Computed properties of RbKNiF6 (F-43m)

RbKNiF6 was derived from Cs2NiF6 (Fm-3m) by replacing Cs by K, then replacing 50% of the K by Rb in an ordered pattern.

The geometry is from PBEsol (VASP, 520 eV cutoff) under symmetry constraints. Single-point runs followed with the hybrid HSEsol (VASP). Values from the machine-learned potential SevenNet-l3i5 follow a separate relaxation.

The HSEsol k-mesh misses a band edge, which was reached by a step of 0.11 eV along the PBEsol bands. The properties listed below are for a state with no moment on Ni.

{"space_group": "F-43m (No. 216)", "abc_angstrom": [8.247, 8.247, 8.247], "angles": [90, 90, 90], "sites": [["F", "24f", 0, 0, 0.2831], ["Ni", "4b", 0, 0, 0.5], ["Rb", "4d", 0.25, 0.25, 0.75], ["K", "4c", 0.25, 0.25, 0.25]]}

Ni has 6 F at 1.79 Å.

At 0 K, PBEsol finds no imaginary vibration at the zone centre. Its PBEsol energy of mixing from K2NiF6 and Rb2NiF6 in the Fm-3m structure is +3 meV/atom.

Property | Method and value
Band gap (eV) | PBEsol gives 1.69, HSEsol gives 4.34
Formation energy (eV/atom) | PBEsol gives −2.228
Volume per atom (Å³) | PBEsol gives 15.58, SevenNet-l3i5 gives 16.63
Mean static permittivity | PBEsol gives 5.6
Bulk modulus (GPa) | SevenNet-l3i5 gives 19

In PBEsol the gap is direct; the valence edge is mainly Ni d and F p; the conduction edge is mainly Ni d and F p. LDA in the program GPAW disagrees on the volume per atom, giving 13.95 Å³.

Computing times, on virtual CPUs of a shared server
Method | k-points | One run
PBEsol (VASP) | 5×5×5 | not given
rSCAN (Quantum ESPRESSO) | 5×5×5 | 7.7 min on 4 CPUs
HSEsol (VASP) | 3×3×3 | not given
SevenNet-l3i5 | n/a | under 1 s on 1 CPU
One run is the wall time to compute the 9-atom cell from scratch, at fixed geometry with those k-points, plus any analysis of its bands, orbitals and charges, which differs between methods.